Relaxed structures: TiNb2AlC3

In TiNb2AlC3, one Nb atom in 8 (6-fold site) was replaced by V or Ta. All runs used one cell of 28 atoms, in which the atoms and the lattice relaxed.

TiNb2AlC3 (R3m), relaxed in r2SCAN (VASP):
{"group": "R3m", "cell": {"a": 3.132, "c": 29.399}, "sites": [["Al", "3a", 0, 0, 0.3755], ["C", "3a", 0, 0, 0.0038], ["C", "3a", 0, 0, 0.2475], ["C", "3a", 0, 0, 0.7542], ["Nb", "3a", 0, 0, 0.6257], ["Nb", "3a", 0, 0, 0.8744], ["Ti", "3a", 0, 0, 0.1189]]}

V substituting for Nb (6-fold site) in TiNb2AlC3 (R3m), 1 in 8, relaxed in r2SCAN (VASP):
{"group": "R3m", "cell": {"a": 6.229, "c": 29.306}, "sites": [["Al", "3a", 0, 0, 0.3759], ["Al", "9b", 0.0051, 0.5025, 0.3746], ["C", "3a", 0, 0, 0.0042], ["C", "3a", 0, 0, 0.248], ["C", "3a", 0, 0, 0.7532], ["C", "9b", 0.0071, 0.5036, 0.2487], ["C", "9b", 0.1679, 0.3358, 0.0875], ["C", "9b", 0.1698, 0.3396, 0.3359], ["Nb", "3a", 0, 0, 0.8756], ["Nb", "9b", 0.167, 0.334, 0.2082], ["Nb", "9b", 0.1673, 0.3346, 0.9596], ["Ti", "3a", 0, 0, 0.1178], ["Ti", "9b", 0.1679, 0.3358, 0.4527], ["V", "3a", 0, 0, 0.6241]]}

V substituting for Nb (6-fold site) in TiNb2AlC3 (R3m), 1 in 8, relaxed in PBEsol (VASP):
{"group": "R3m", "cell": {"a": 6.197, "c": 29.031}, "sites": [["Al", "3a", 0, 0, 0.6242], ["Al", "9b", 0.1687, 0.3373, 0.9583], ["C", "3a", 0, 0, 0.2459], ["C", "3a", 0, 0, 0.7524], ["C", "3a", 0, 0, 0.9961], ["C", "9b", 0.0018, 0.5009, 0.2459], ["C", "9b", 0.0072, 0.5036, 0.9977], ["C", "9b", 0.1701, 0.3402, 0.0848], ["Nb", "3a", 0, 0, 0.1246], ["Nb", "9b", 0.001, 0.5005, 0.374], ["Nb", "9b", 0.0012, 0.5006, 0.1254], ["Ti", "3a", 0, 0, 0.8817], ["Ti", "9b", 0.0007, 0.5004, 0.8804], ["V", "3a", 0, 0, 0.3758]]}

Ta substituting for Nb (6-fold site) in TiNb2AlC3 (R3m), 1 in 8, relaxed in r2SCAN (VASP):
{"group": "R3m", "cell": {"a": 6.257, "c": 29.437}, "sites": [["Al", "3a", 0, 0, 0.6247], ["Al", "9b", 0.0005, 0.5002, 0.6244], ["C", "3a", 0, 0, 0.2458], ["C", "3a", 0, 0, 0.7525], ["C", "3a", 0, 0, 0.9963], ["C", "9b", 0.0001, 0.5, 0.2459], ["C", "9b", 0.0012, 0.5006, 0.9964], ["C", "9b", 0.1676, 0.3352, 0.0855], ["Nb", "3a", 0, 0, 0.1255], ["Nb", "9b", 0.1668, 0.3337, 0.7077], ["Nb", "9b", 0.1669, 0.3339, 0.4589], ["Ta", "3a", 0, 0, 0.374], ["Ti", "3a", 0, 0, 0.8812], ["Ti", "9b", 0.1667, 0.3334, 0.2144]]}

Ta substituting for Nb (6-fold site) in TiNb2AlC3 (R3m), 1 in 8, relaxed in PBEsol (VASP):
{"group": "R3m", "cell": {"a": 6.228, "c": 29.143}, "sites": [["Al", "3a", 0, 0, 0.6244], ["Al", "9b", 0.0004, 0.5002, 0.6241], ["C", "3a", 0, 0, 0.2455], ["C", "3a", 0, 0, 0.7528], ["C", "3a", 0, 0, 0.9965], ["C", "9b", 0.0001, 0.5, 0.2456], ["C", "9b", 0.0009, 0.5004, 0.9965], ["C", "9b", 0.1674, 0.3347, 0.0859], ["Nb", "3a", 0, 0, 0.1258], ["Nb", "9b", 0.1668, 0.3336, 0.7079], ["Nb", "9b", 0.1669, 0.3338, 0.4592], ["Ta", "3a", 0, 0, 0.3742], ["Ti", "3a", 0, 0, 0.8808], ["Ti", "9b", 0.1667, 0.3334, 0.2141]]}
